Relaxed structures: GaAl4As3Sb2

In GaAl4As3Sb2, every Sb atom was replaced by N, P or Bi. Each began in the structure of GaAl4As3Sb2, and the atoms and the lattice relaxed within its symmetry.

GaAl4As3Sb2 (R3m), relaxed in r2SCAN (our DFT code):
{"group": "R3m", "cell": {"a": 4.15, "c": 50.931}, "sites": [["Al", "3a", 0, 0, 0.1985], ["Al", "3a", 0, 0, 0.3965], ["Al", "3a", 0, 0, 0.8019], ["Al", "3a", 0, 0, 0.9998], ["As", "3a", 0, 0, 0.0482], ["As", "3a", 0, 0, 0.6517], ["As", "3a", 0, 0, 0.8503], ["Ga", "3a", 0, 0, 0.6034], ["Sb", "3a", 0, 0, 0.2509], ["Sb", "3a", 0, 0, 0.4488]]}

GaAl4As3Sb2 (R3m), relaxed in PBEsol (our DFT code):
{"group": "R3m", "cell": {"a": 4.143, "c": 50.817}, "sites": [["Al", "3a", 0, 0, 0.0003], ["Al", "3a", 0, 0, 0.1981], ["Al", "3a", 0, 0, 0.6035], ["Al", "3a", 0, 0, 0.8015], ["As", "3a", 0, 0, 0.1496], ["As", "3a", 0, 0, 0.3483], ["As", "3a", 0, 0, 0.9517], ["Ga", "3a", 0, 0, 0.3966], ["Sb", "3a", 0, 0, 0.5513], ["Sb", "3a", 0, 0, 0.7491]]}

GaAl4As3Sb2 (R3m), relaxed in LDA (CP2K):
{"group": "R3m", "cell": {"a": 4.112, "c": 50.39}, "sites": [["Al", "3a", 0, 0, 0.1986], ["Al", "3a", 0, 0, 0.3966], ["Al", "3a", 0, 0, 0.8018], ["Al", "3a", 0, 0, 0.9997], ["As", "3a", 0, 0, 0.0483], ["As", "3a", 0, 0, 0.6516], ["As", "3a", 0, 0, 0.8503], ["Ga", "3a", 0, 0, 0.6032], ["Sb", "3a", 0, 0, 0.2508], ["Sb", "3a", 0, 0, 0.4489]]}

GaAl4As3N2 (R3m), relaxed in r2SCAN (our DFT code):
{"group": "R3m", "cell": {"a": 3.666, "c": 45.461}, "sites": [["Al", "3a", 0, 0, 0.204], ["Al", "3a", 0, 0, 0.5899], ["Al", "3a", 0, 0, 0.7947], ["Al", "3a", 0, 0, 0.9994], ["As", "3a", 0, 0, 0.1509], ["As", "3a", 0, 0, 0.3548], ["As", "3a", 0, 0, 0.9461], ["Ga", "3a", 0, 0, 0.4081], ["N", "3a", 0, 0, 0.5485], ["N", "3a", 0, 0, 0.7534]]}

GaAl4As3N2 (R3m), relaxed in PBEsol (our DFT code):
{"group": "R3m", "cell": {"a": 3.65, "c": 45.655}, "sites": [["Al", "3a", 0, 0, 0.2043], ["Al", "3a", 0, 0, 0.5895], ["Al", "3a", 0, 0, 0.7944], ["Al", "3a", 0, 0, 0.9993], ["As", "3a", 0, 0, 0.1512], ["As", "3a", 0, 0, 0.3552], ["As", "3a", 0, 0, 0.9462], ["Ga", "3a", 0, 0, 0.4085], ["N", "3a", 0, 0, 0.5482], ["N", "3a", 0, 0, 0.7532]]}

GaAl4As3N2 (R3m), relaxed in LDA (CP2K):
{"group": "R3m", "cell": {"a": 3.625, "c": 45.241}, "sites": [["Al", "3a", 0, 0, 0.2042], ["Al", "3a", 0, 0, 0.5897], ["Al", "3a", 0, 0, 0.7944], ["Al", "3a", 0, 0, 0.9993], ["As", "3a", 0, 0, 0.1511], ["As", "3a", 0, 0, 0.3549], ["As", "3a", 0, 0, 0.9461], ["Ga", "3a", 0, 0, 0.4084], ["N", "3a", 0, 0, 0.5484], ["N", "3a", 0, 0, 0.7533]]}

GaAl4As3P2 (R3m), relaxed in r2SCAN (our DFT code):
{"group": "R3m", "cell": {"a": 3.955, "c": 48.452}, "sites": [["Al", "3a", 0, 0, 0.2008], ["Al", "3a", 0, 0, 0.4015], ["Al", "3a", 0, 0, 0.7993], ["Al", "3a", 0, 0, 0.9999], ["As", "3a", 0, 0, 0.0506], ["As", "3a", 0, 0, 0.6492], ["As", "3a", 0, 0, 0.85], ["Ga", "3a", 0, 0, 0.5986], ["P", "3a", 0, 0, 0.2497], ["P", "3a", 0, 0, 0.4505]]}

GaAl4As3P2 (R3m), relaxed in PBEsol (our DFT code):
{"group": "R3m", "cell": {"a": 3.95, "c": 48.405}, "sites": [["Al", "3a", 0, 0, 0.2009], ["Al", "3a", 0, 0, 0.4015], ["Al", "3a", 0, 0, 0.7993], ["Al", "3a", 0, 0, 0.9999], ["As", "3a", 0, 0, 0.0506], ["As", "3a", 0, 0, 0.6491], ["As", "3a", 0, 0, 0.85], ["Ga", "3a", 0, 0, 0.5985], ["P", "3a", 0, 0, 0.2497], ["P", "3a", 0, 0, 0.4505]]}

GaAl4As3P2 (R3m), relaxed in LDA (CP2K):
{"group": "R3m", "cell": {"a": 3.921, "c": 48.047}, "sites": [["Al", "3a", 0, 0, 0.2008], ["Al", "3a", 0, 0, 0.4015], ["Al", "3a", 0, 0, 0.7993], ["Al", "3a", 0, 0, 0.9999], ["As", "3a", 0, 0, 0.0506], ["As", "3a", 0, 0, 0.6492], ["As", "3a", 0, 0, 0.85], ["Ga", "3a", 0, 0, 0.5985], ["P", "3a", 0, 0, 0.2497], ["P", "3a", 0, 0, 0.4505]]}

GaAl4As3Bi2 (R3m), relaxed in PBEsol (our DFT code):
{"group": "R3m", "cell": {"a": 4.193, "c": 51.598}, "sites": [["Al", "3a", 0, 0, 0.0001], ["Al", "3a", 0, 0, 0.1975], ["Al", "3a", 0, 0, 0.6047], ["Al", "3a", 0, 0, 0.8023], ["As", "3a", 0, 0, 0.1497], ["As", "3a", 0, 0, 0.3475], ["As", "3a", 0, 0, 0.9522], ["Bi", "3a", 0, 0, 0.5518], ["Bi", "3a", 0, 0, 0.7492], ["Ga", "3a", 0, 0, 0.395]]}

GaAl4As3Bi2 (R3m), relaxed in LDA (CP2K):
{"group": "R3m", "cell": {"a": 4.158, "c": 51.045}, "sites": [["Al", "3a", 0, 0, 0.1978], ["Al", "3a", 0, 0, 0.3956], ["Al", "3a", 0, 0, 0.8023], ["Al", "3a", 0, 0, 0.9999], ["As", "3a", 0, 0, 0.0479], ["As", "3a", 0, 0, 0.6523], ["As", "3a", 0, 0, 0.8502], ["Bi", "3a", 0, 0, 0.2509], ["Bi", "3a", 0, 0, 0.4485], ["Ga", "3a", 0, 0, 0.6046]]}

GaAl4As3Bi2 (R3m), held on the lattice of GaAl4As3Sb2, relaxed in r2SCAN (our DFT code):
{"group": "R3m", "cell": {"a": 4.15, "c": 50.931}, "sites": [["Al", "3a", 0, 0, 0.0002], ["Al", "3a", 0, 0, 0.1975], ["Al", "3a", 0, 0, 0.6047], ["Al", "3a", 0, 0, 0.8022], ["As", "3a", 0, 0, 0.1496], ["As", "3a", 0, 0, 0.3475], ["As", "3a", 0, 0, 0.9522], ["Bi", "3a", 0, 0, 0.5518], ["Bi", "3a", 0, 0, 0.7492], ["Ga", "3a", 0, 0, 0.3952]]}

GaAl4As3Bi2 (R3m), held on the lattice of GaAl4As3Sb2, relaxed in PBEsol (our DFT code):
{"group": "R3m", "cell": {"a": 4.143, "c": 50.817}, "sites": [["Al", "3a", 0, 0, 0.1976], ["Al", "3a", 0, 0, 0.3952], ["Al", "3a", 0, 0, 0.8026], ["Al", "3a", 0, 0, 0.9998], ["As", "3a", 0, 0, 0.0479], ["As", "3a", 0, 0, 0.6526], ["As", "3a", 0, 0, 0.8505], ["Bi", "3a", 0, 0, 0.2507], ["Bi", "3a", 0, 0, 0.448], ["Ga", "3a", 0, 0, 0.605]]}

GaAl4As3Bi2 (R3m), held on the lattice of GaAl4As3Sb2, relaxed in LDA (CP2K):
{"group": "R3m", "cell": {"a": 4.112, "c": 50.39}, "sites": [["Al", "3a", 0, 0, 0.0002], ["Al", "3a", 0, 0, 0.1977], ["Al", "3a", 0, 0, 0.6045], ["Al", "3a", 0, 0, 0.8022], ["As", "3a", 0, 0, 0.1496], ["As", "3a", 0, 0, 0.3475], ["As", "3a", 0, 0, 0.952], ["Bi", "3a", 0, 0, 0.5517], ["Bi", "3a", 0, 0, 0.7492], ["Ga", "3a", 0, 0, 0.3954]]}
